Crystal record: NaBaZnSb (F-43m)

This crystal was derived from NaBaHgSb (F-43m) by replacing Hg by Zn.

Method
The geometry is from HSE06 (our DFT code, 420 eV cutoff) under symmetry constraints. Single-point runs followed with mBJ (VASP). Values from r2SCAN (our DFT code) and the machine-learned potential PET-OMat-S+D3(BJ) follow a separate relaxation.

Computing times, on virtual CPUs of a shared Intel Xeon server
Method | k-points | One run
HSE06 (our DFT code) | 7×7×7 | 80 s on 4 CPUs
r2SCAN (our DFT code) | 7×7×7 | 75 s on 1 CPU
mBJ (VASP) | 7×7×7 | not given
DD-RSH-CAM (VASP) | 4×4×4 | not given
PET-OMat-S+D3(BJ) | n/a | under 1 s on 1 CPU
One run is the wall time to compute the 4-atom cell from scratch, at fixed geometry with those k-points, plus any analysis of its bands, orbitals and charges, which differs between methods. One run of DD-RSH-CAM (VASP) leaves out the run for its permittivity.

Spin-orbit coupling is left out of the properties listed below, though the crystal holds Sb.

Properties
Property | HSE06 | r2SCAN | PET-OMat-S+D3(BJ) | mBJ
Band gap (eV) | 1.03 | 0.88 | n/a | 0.87
Formation energy (eV/atom) | −0.546 | −0.563 | −0.461 | n/a
Volume per atom (Å³) | 31.77 | 31.59 | 30.42 | n/a
Bulk modulus (GPa) | 25 | 26 | 27 | n/a
Harmonic-mean electron mass (m_e) | 0.207 | 0.214 | n/a | 0.240
Harmonic-mean hole mass (m_e) | 0.67 | 0.66 | n/a | 0.53
Shear modulus (GPa) | 12 | 10 | 12 | n/a
Debye temperature from elasticity (K) | 169 | 160 | 166 | n/a
Highest TO phonon at Γ (cm⁻¹) | n/a | n/a | 128 | n/a

In HSE06 the gap is indirect. LDA in the program GPAW disagrees on the harmonic-mean hole mass, giving 1.37 m_e. PBEsol in our DFT code disagrees on the harmonic-mean hole mass, giving 1.17 m_e.

Stability
At 0 K, PBEsol in our DFT code finds no imaginary vibration at the zone centre.

Structure
The crystal is cubic (F-43m). Its primitive cell in POSCAR format:
NaBaZnSb
1.0
0 3.9905 3.9905
3.9905 0 3.9905
3.9905 3.9905 0
Na Sb Ba Zn
1 1 1 1
Direct
0 0 0
0.25 0.25 0.25
0.5 0.5 0.5
0.75 0.75 0.75